Ca2Cu4SeS3 (Cm)

This crystal was built from CaCu2S2 (P-3m1) by replacing 25% of the S by Se in an ordered pattern.

Method
HSE06: hybrid DFT (our DFT code), gave the structure
r2SCAN: meta-GGA DFT (our DFT code), relaxed for itself
PBEsol+U: plane-wave DFT (VASP; U = 7 eV on Cu d), at the HSE06 geometry

Computing times, on virtual CPUs of a shared AMD EPYC server
Method | k-points | One run
HSE06 (our DFT code) | 4×4×4 | 2.3 min on 2 CPUs
r2SCAN (our DFT code) | 7×7×7 | 3.5 min on 1 CPU
PBEsol+U (VASP) | 7×7×7 | not given
r2SCAN-L (VASP) | 7×7×7 | not given
r2SCAN+rVV10 (our DFT code) | 7×7×7 | 85 s on 2 CPUs
DD-RSH-CAM (our DFT code) | 4×4×4 | 1.7 min on 2 CPUs
One run is the wall time to compute the 10-atom cell from scratch, at fixed geometry with those k-points, plus any analysis of its bands, orbitals and charges, which differs between methods. One run of DD-RSH-CAM (our DFT code) leaves out the run for its permittivity. Semilocal runs correct the energies, forces and stresses of HSE06 (our DFT code) for a coarse k-mesh, and a single run's time leaves them out.

The formation energy's elemental references include the S8 molecule. The HSE06 k-mesh is coarse, which can put its gap about 0.05 eV off.

Structure
Monoclinic, Cm (No. 8), with a = 14.867 Å, b = 3.977 Å, c = 6.896 Å, β = 117.5°
Se 2a (0.3720, 0, 0.707)
S 2a (0.8740, 0, 0.207), 2a (0.6284, 0, 0.294), 2a (0.1289, 0, 0.796)
Ca 2a (0.0040, 0, 0.007), 2a (0.5021, 0, 0.499)
Cu 2a (0.1821, 0, 0.516), 2a (0.6885, 0, 0.018), 2a (0.8090, 0, 0.462), 2a (0.3110, 0, 0.993)

Properties
Property | HSE06 | r2SCAN | PBEsol+U
Band gap (eV) | 2.18 | 1.46 | 1.56
Formation energy (eV/atom) | −1.095 | −1.076 | n/a
Volume per atom (Å³) | 18.08 | 17.70 | n/a
Harmonic-mean electron mass (m_e) | n/a | 0.205 | n/a
Harmonic-mean hole mass (m_e) | n/a | 0.45 | n/a

In HSE06 the gap is direct in this ordered cell. Local-orbital PBEsol in the program CP2K disagrees on the band gap, giving 0.78 eV.

Stability
At 0 K, HSE06 finds no imaginary vibration at the zone centre. Its HSE06 energy of mixing from CaCu2S2 and CaCu2Se2 in the P-3m1 structure is +6 meV/atom.